Relaxed structures: SrThCl6

In SrThCl6, every Cl atom was replaced by F, Br or I. Each began in the structure of SrThCl6, and the atoms and the lattice relaxed within its symmetry.

SrThCl6 (R-3), relaxed in SG4 (VASP):
{"group": "R-3", "cell": {"a": 7.051, "c": 19.289}, "sites": [["Cl", "18f", 0.0151, 0.3164, 0.58], ["Sr", "3a", 0, 0, 0], ["Th", "3b", 0, 0, 0.5]]}

SrThCl6 (R-3), relaxed in HSE06 (our DFT code):
{"group": "R-3", "cell": {"a": 7.009, "c": 19.493}, "sites": [["Cl", "18f", 0.0075, 0.6911, 0.5798], ["Sr", "3a", 0, 0, 0], ["Th", "3b", 0, 0, 0.5]]}

SrThCl6 (R-3), relaxed in r2SCAN0 (VASP):
{"group": "R-3", "cell": {"a": 6.806, "c": 19.497}, "sites": [["Cl", "18f", 0.0063, 0.3503, 0.0866], ["Sr", "3a", 0, 0, 0], ["Th", "3b", 0, 0, 0.5]]}

SrThF6 (R-3), relaxed in PBEsol (our DFT code):
{"group": "R-3", "cell": {"a": 6.548, "c": 16.039}, "sites": [["F", "18f", 0.0129, 0.5086, 0.2468], ["Sr", "3a", 0, 0, 0], ["Th", "3b", 0, 0, 0.5]]}

SrThF6 (R-3), relaxed in SG4 (VASP):
{"group": "R-3", "cell": {"a": 6.573, "c": 16.1}, "sites": [["F", "18f", 0.0137, 0.5069, 0.2466], ["Sr", "3a", 0, 0, 0], ["Th", "3b", 0, 0, 0.5]]}

SrThF6 (started in R-3), relaxed in HSE06 (our DFT code):
{"group": "Fm-3m", "cell": {"a": 9.313}, "sites": [["F", "24e", 0, 0, 0.2603], ["Sr", "4a", 0, 0, 0], ["Th", "4b", 0, 0, 0.5]]}

SrThF6 (R-3), relaxed in r2SCAN0 (VASP):
{"group": "R-3", "cell": {"a": 6.574, "c": 16.073}, "sites": [["F", "18f", 0.0129, 0.5075, 0.2468], ["Sr", "3a", 0, 0, 0], ["Th", "3b", 0, 0, 0.5]]}

SrThBr6 (R-3), relaxed in PBEsol (our DFT code):
{"group": "R-3", "cell": {"a": 7.12, "c": 19.993}, "sites": [["Br", "18f", 0.0001, 0.6488, 0.9143], ["Sr", "3a", 0, 0, 0], ["Th", "3b", 0, 0, 0.5]]}

SrThBr6 (R-3), relaxed in SG4 (VASP):
{"group": "R-3", "cell": {"a": 7.27, "c": 20.108}, "sites": [["Br", "18f", 0.0054, 0.6848, 0.4195], ["Sr", "3a", 0, 0, 0], ["Th", "3b", 0, 0, 0.5]]}

SrThBr6 (R-3), relaxed in HSE06 (our DFT code):
{"group": "R-3", "cell": {"a": 7.34, "c": 20.331}, "sites": [["Br", "18f", 0.0031, 0.6848, 0.4197], ["Sr", "3a", 0, 0, 0], ["Th", "3b", 0, 0, 0.5]]}

SrThBr6 (R-3), relaxed in r2SCAN0 (VASP):
{"group": "R-3", "cell": {"a": 7.191, "c": 20.244}, "sites": [["Br", "18f", 0.0025, 0.6511, 0.0861], ["Sr", "3a", 0, 0, 0], ["Th", "3b", 0, 0, 0.5]]}

SrThI6 (R-3), relaxed in PBEsol (our DFT code):
{"group": "R-3", "cell": {"a": 7.659, "c": 21.218}, "sites": [["I", "18f", 0.0044, 0.3558, 0.9149], ["Sr", "3a", 0, 0, 0], ["Th", "3b", 0, 0, 0.5]]}

SrThI6 (R-3), relaxed in SG4 (VASP):
{"group": "R-3", "cell": {"a": 7.737, "c": 21.336}, "sites": [["I", "18f", 0.0024, 0.6505, 0.0854], ["Sr", "3a", 0, 0, 0], ["Th", "3b", 0, 0, 0.5]]}

SrThI6 (R-3), relaxed in HSE06 (our DFT code):
{"group": "R-3", "cell": {"a": 7.886, "c": 21.689}, "sites": [["I", "18f", 0.0087, 0.685, 0.4192], ["Sr", "3a", 0, 0, 0], ["Th", "3b", 0, 0, 0.5]]}

SrThI6 (R-3), relaxed in r2SCAN0 (VASP):
{"group": "R-3", "cell": {"a": 7.785, "c": 21.613}, "sites": [["I", "18f", 0.0014, 0.3512, 0.0857], ["Sr", "3a", 0, 0, 0], ["Th", "3b", 0, 0, 0.5]]}

SrThBr6 (R-3), held on the lattice of SrThCl6, relaxed in r2SCAN (our DFT code):
{"group": "R-3", "cell": {"a": 6.825, "c": 19.508}, "sites": [["Br", "18f", 0.0158, 0.7055, 0.2487], ["Sr", "3a", 0, 0, 0], ["Th", "3b", 0, 0, 0.5]]}

SrThBr6 (R-3), held on the lattice of SrThCl6, relaxed in PBEsol (our DFT code):
{"group": "R-3", "cell": {"a": 6.792, "c": 19.294}, "sites": [["Br", "18f", 0.017, 0.7075, 0.2489], ["Sr", "3a", 0, 0, 0], ["Th", "3b", 0, 0, 0.5]]}

SrThBr6 (R-3), held on the lattice of SrThCl6, relaxed in SG4 (VASP):
{"group": "R-3", "cell": {"a": 7.04, "c": 19.304}, "sites": [["Br", "18f", 0.0109, 0.3639, 0.9151], ["Sr", "3a", 0, 0, 0], ["Th", "3b", 0, 0, 0.5]]}

SrThBr6 (R-3), held on the lattice of SrThCl6, relaxed in HSE06 (our DFT code):
{"group": "R-3", "cell": {"a": 7.028, "c": 19.483}, "sites": [["Br", "18f", 0.0125, 0.3645, 0.915], ["Sr", "3a", 0, 0, 0], ["Th", "3b", 0, 0, 0.5]]}

SrThBr6 (R-3), held on the lattice of SrThCl6, relaxed in r2SCAN0 (VASP):
{"group": "R-3", "cell": {"a": 6.807, "c": 19.495}, "sites": [["Br", "18f", 0.0161, 0.7058, 0.2487], ["Sr", "3a", 0, 0, 0], ["Th", "3b", 0, 0, 0.5]]}
